Orthorhombic TiTaP from first principles

This crystal was built from TiVP (Pmmn) by replacing V by Ta.

Method
Our DFT code relaxed the cell in PBEsol, with our DFT code's soft PAW datasets, plane waves to 420 eV, Gaussian smearing of 0.1 eV.

Computing times, on virtual CPUs of a shared AMD EPYC server
Method | k-points | One run
PBEsol (our DFT code) | 11×11×6 | 37 s on 1 CPU
MS-B86bl (VASP) | 11×11×6 | not given
r2SCAN (VASP) | 11×11×6 | not given
HSE06 (our DFT code) | 9×9×5 | 50 s on 4 CPUs
HSE03 (our DFT code) | 9×9×5 | 67 s on 4 CPUs
One run is the wall time to compute the 6-atom cell from scratch, at fixed geometry with those k-points, plus any analysis of its bands, orbitals and charges, which differs between methods.

The formation energy's elemental references include orthorhombic P. The plasma energy is the unscreened one, from the bands' slopes on the Fermi surface, which was sampled on a fine grid of its own, and not on the k-mesh. It is not the plasmon's energy, which is shifted by transitions between bands. Among metals that have been measured, Drude fits to optical data mostly come within 10% of such values for simple and noble metals. They are up to about 40% lower for transition metals and their compounds, and lower still for strongly correlated ones. The mean over directions is a root mean square. Spin-orbit coupling can matter with Ta: in tests on metals with 5d elements, it lowered the plasma energy by 5% typically and 17% at most. The product ρλ of resistivity and mean free path follows from the Fermi surface alone, which was sampled on a fine grid of its own, and not on the k-mesh. It assumes one mean free path λ for all electrons, and gives neither ρ nor λ by itself. The smaller it is, the less resistivity a thin film's or wire's surfaces add. As a guide to real films it is rough: among metals that have been measured, fits to resistivity against thickness match it for some, and are larger for most, at times tenfold. The mean over directions is a harmonic one. Spin-orbit coupling can matter with Ta: in tests on W and Pt, it raised ρλ by 10 to 25%.

Properties
Property | PBEsol
Formation energy (eV/atom) | −0.841
Volume per atom (Å³) | 15.36
Drude plasma energy (mean over directions), in eV | 3.46
Resistivity times mean free path, ρλ (mean over directions), in 10⁻¹⁶ Ω m² | 16.1

It has no band gap in PBEsol, and the states at the Fermi level are mainly Ti d and Ta d. It has none in HSE06 or HSE03 either.

Stability
At 0 K, PBEsol finds an imaginary vibration in a supercell of 192 atoms, which may only come from too few k-points, though PBEsol in the program VASP finds no imaginary vibration at the zone centre. The machine-learned potential MACE-MPA-0 relaxes the crystal into a higher symmetry, or very nearly so.

Structure
The crystal is orthorhombic (Pmmn). Its primitive cell in JSON:
{"lattice_angstrom": [[3.4127, 0.0, 0.0], [0.0, 3.9693, 0.0], [0.0, 0.0, 6.8023]], "species": ["P", "P", "Ti", "Ti", "Ta", "Ta"], "fractional": [[0.0, 0.0, 0.7792], [0.5, 0.5, 0.2208], [0.0, 0.0, 0.1412], [0.5, 0.5, 0.8588], [0.0, 0.5, 0.5095], [0.5, 0.0, 0.4905]]}